Relaxed structures: NbRh

In NbRh, every Nb atom was replaced by Ti, V or Mo. Each began in the structure of NbRh, and the atoms and the lattice relaxed within its symmetry.

NbRh (P2/m), relaxed in HISS:
{"group": "P2/m", "cell": {"a": 4.835, "b": 2.798, "c": 7.128, "beta": 106.11}, "sites": [["Nb", "1a", 0, 0, 0], ["Nb", "2m", 0.2635, 0, 0.6579], ["Rh", "1e", 0.5, 0.5, 0], ["Rh", "2n", 0.2497, 0.5, 0.3279]]}

TiRh (P2/m), relaxed in r2SCAN:
{"group": "P2/m", "cell": {"a": 4.481, "b": 2.953, "c": 6.865, "beta": 103.54}, "sites": [["Rh", "1e", 0.5, 0.5, 0], ["Rh", "2n", 0.1181, 0.5, 0.315], ["Ti", "1a", 0, 0, 0], ["Ti", "2m", 0.358, 0, 0.6558]]}

TiRh (P2/m), relaxed in PBEsol:
{"group": "P2/m", "cell": {"a": 4.456, "b": 2.932, "c": 6.808, "beta": 103.3}, "sites": [["Rh", "1e", 0.5, 0.5, 0], ["Rh", "2n", 0.1208, 0.5, 0.3166], ["Ti", "1a", 0, 0, 0], ["Ti", "2m", 0.3586, 0, 0.6561]]}

TiRh (P2/m), relaxed in HSE06:
{"group": "P2/m", "cell": {"a": 4.461, "b": 2.942, "c": 6.863, "beta": 103.63}, "sites": [["Rh", "1e", 0.5, 0.5, 0], ["Rh", "2n", 0.1121, 0.5, 0.312], ["Ti", "1a", 0, 0, 0], ["Ti", "2m", 0.3572, 0, 0.6553]]}

TiRh (P2/m), relaxed in HISS:
{"group": "P2/m", "cell": {"a": 4.444, "b": 2.932, "c": 6.859, "beta": 103.59}, "sites": [["Rh", "1e", 0.5, 0.5, 0], ["Rh", "2n", 0.1095, 0.5, 0.3102], ["Ti", "1a", 0, 0, 0], ["Ti", "2m", 0.3566, 0, 0.655]]}

VRh (P2/m), relaxed in PBEsol:
{"group": "P2/m", "cell": {"a": 4.467, "b": 2.733, "c": 6.506, "beta": 95.64}, "sites": [["Rh", "1e", 0.5, 0.5, 0], ["Rh", "2n", 0.2189, 0.5, 0.3532], ["V", "1a", 0, 0, 0], ["V", "2m", 0.2776, 0, 0.6894]]}

VRh (P2/m), relaxed in HSE06:
{"group": "P2/m", "cell": {"a": 4.436, "b": 2.774, "c": 6.475, "beta": 95.65}, "sites": [["Rh", "1e", 0.5, 0.5, 0], ["Rh", "2n", 0.221, 0.5, 0.3582], ["V", "1a", 0, 0, 0], ["V", "2m", 0.2772, 0, 0.6932]]}

VRh (P2/m), relaxed in HISS:
{"group": "P2/m", "cell": {"a": 4.413, "b": 2.788, "c": 6.438, "beta": 95.78}, "sites": [["Rh", "1e", 0.5, 0.5, 0], ["Rh", "2n", 0.2236, 0.5, 0.3608], ["V", "1a", 0, 0, 0], ["V", "2m", 0.2802, 0, 0.6939]]}

MoRh (P2/m), relaxed in r2SCAN:
{"group": "P2/m", "cell": {"a": 4.801, "b": 2.731, "c": 6.802, "beta": 103.11}, "sites": [["Mo", "1a", 0, 0, 0], ["Mo", "2m", 0.2207, 0, 0.6642], ["Rh", "1e", 0.5, 0.5, 0], ["Rh", "2n", 0.2749, 0.5, 0.335]]}

MoRh (P2/m), relaxed in PBEsol:
{"group": "P2/m", "cell": {"a": 4.772, "b": 2.718, "c": 6.765, "beta": 103.05}, "sites": [["Mo", "1a", 0, 0, 0], ["Mo", "2m", 0.2217, 0, 0.6651], ["Rh", "1e", 0.5, 0.5, 0], ["Rh", "2n", 0.2748, 0.5, 0.3355]]}

MoRh (P2/m), relaxed in HSE06:
{"group": "P2/m", "cell": {"a": 4.775, "b": 2.707, "c": 6.772, "beta": 102.95}, "sites": [["Mo", "1a", 0, 0, 0], ["Mo", "2m", 0.2234, 0, 0.6659], ["Rh", "1e", 0.5, 0.5, 0], ["Rh", "2n", 0.2733, 0.5, 0.3359]]}

MoRh (P2/m), relaxed in HISS:
{"group": "P2/m", "cell": {"a": 4.758, "b": 2.698, "c": 6.761, "beta": 103.07}, "sites": [["Mo", "1a", 0, 0, 0], ["Mo", "2m", 0.2234, 0, 0.6645], ["Rh", "1e", 0.5, 0.5, 0], ["Rh", "2n", 0.2729, 0.5, 0.3351]]}

MoRh (P2/m), held on the lattice of NbRh, relaxed in r2SCAN:
{"group": "P2/m", "cell": {"a": 4.868, "b": 2.839, "c": 7.025, "beta": 104.33}, "sites": [["Mo", "1a", 0, 0, 0], ["Mo", "2m", 0.2211, 0, 0.6613], ["Rh", "1e", 0.5, 0.5, 0], ["Rh", "2n", 0.2709, 0.5, 0.3334]]}

MoRh (P2/m), held on the lattice of NbRh, relaxed in PBEsol:
{"group": "P2/m", "cell": {"a": 4.832, "b": 2.822, "c": 6.969, "beta": 104.06}, "sites": [["Mo", "1a", 0, 0, 0], ["Mo", "2m", 0.2226, 0, 0.6629], ["Rh", "1e", 0.5, 0.5, 0], ["Rh", "2n", 0.2711, 0.5, 0.3343]]}

MoRh (P2/m), held on the lattice of NbRh, relaxed in HSE06:
{"group": "P2/m", "cell": {"a": 4.855, "b": 2.822, "c": 7.002, "beta": 104.64}, "sites": [["Mo", "1a", 0, 0, 0], ["Mo", "2m", 0.2223, 0, 0.6609], ["Rh", "1e", 0.5, 0.5, 0], ["Rh", "2n", 0.2691, 0.5, 0.3338]]}

MoRh (P2/m), held on the lattice of NbRh, relaxed in HISS:
{"group": "P2/m", "cell": {"a": 4.836, "b": 2.797, "c": 7.125, "beta": 106.07}, "sites": [["Mo", "1a", 0, 0, 0], ["Mo", "2m", 0.2229, 0, 0.6572], ["Rh", "1e", 0.5, 0.5, 0], ["Rh", "2n", 0.2681, 0.5, 0.3313]]}
